Computed properties of SrPtGe2 (R-3m)

SrPtGe2 was built from SrNiGe2 (R-3m) by replacing Ni by Pt.

r2SCAN: meta-GGA DFT (our DFT code), gave the structure
PBEsol: plane-wave DFT (our DFT code), relaxed for itself

Computing times, on virtual CPUs of a shared Intel Xeon server
Method | k-points | One run
r2SCAN (our DFT code) | 10×10×10 | 90 s on 1 CPU
PBEsol (our DFT code) | 10×10×10 | 71 s on 1 CPU
r2SCAN+rVV10 (VASP) | 10×10×10 | not given
HSE06 (our DFT code) | 8×8×8 | 96 s on 4 CPUs
HISS+SOC (our DFT code) | 8×8×8 | 3.4 min on 16 CPUs
One run is the wall time to compute the 4-atom cell from scratch, at fixed geometry with those k-points, plus any analysis of its bands, orbitals and charges, which differs between methods.

The plasma energy is the unscreened one, from the bands' slopes on the Fermi surface, which was sampled on a fine grid of its own, and not on the k-mesh. It is not the plasmon's energy, which is shifted by transitions between bands. Among metals that have been measured, Drude fits to optical data mostly come within 10% of such values for simple and noble metals. They are up to about 40% lower for transition metals and their compounds, and lower still for strongly correlated ones. The mean over directions is a root mean square. Spin-orbit coupling can matter with Pt: in tests on metals with 5d elements, it lowered the plasma energy by 5% typically and 17% at most. The resistivity is only the part that phonons cause in a perfect, ordered crystal, by the Boltzmann equation with harmonic phonons and no thermal expansion. In tests, half of 74 compounds measured 1.1 to 2 times r2SCAN's value, or 1.2 to 2.1 times PBEsol's, in part from their defects. A quarter measured more, carbides often several times as much, and a few about a third less than was computed. Spin-orbit coupling is left out, and can matter with Pt: in tests with Ta, W, Re, Ir and Pt, leaving it out put the resistivity 4 to 36% low. The mean over directions is the inverse of the mean conductivity, and is near a polycrystal's value.

The crystal is trigonal (R-3m). Its primitive cell in extended XYZ format, in Å:
4
Lattice="2.1147 3.6627 0 -2.1147 3.6627 0 0 -2.4418 5.6382" pbc="T T T"
Pt 0 2.442 2.819
Ge 0 0 3.627
Ge 0 4.884 2.011
Sr 0 0 0

Formation energy (eV/atom): r2SCAN gives −0.747, PBEsol gives −0.731
Volume per atom (Å³): r2SCAN gives 21.84, PBEsol gives 21.29
Resistivity from phonons at 300 K (mean over directions), in μΩ cm: r2SCAN gives 27.1, PBEsol gives 22.6
Drude plasma energy (mean over directions), in eV: r2SCAN gives 4.64, PBEsol gives 4.58

It has no band gap in r2SCAN. It has none in HSE06 or HISS+SOC either.

At 0 K, r2SCAN finds no imaginary vibration in a supercell of 256 atoms.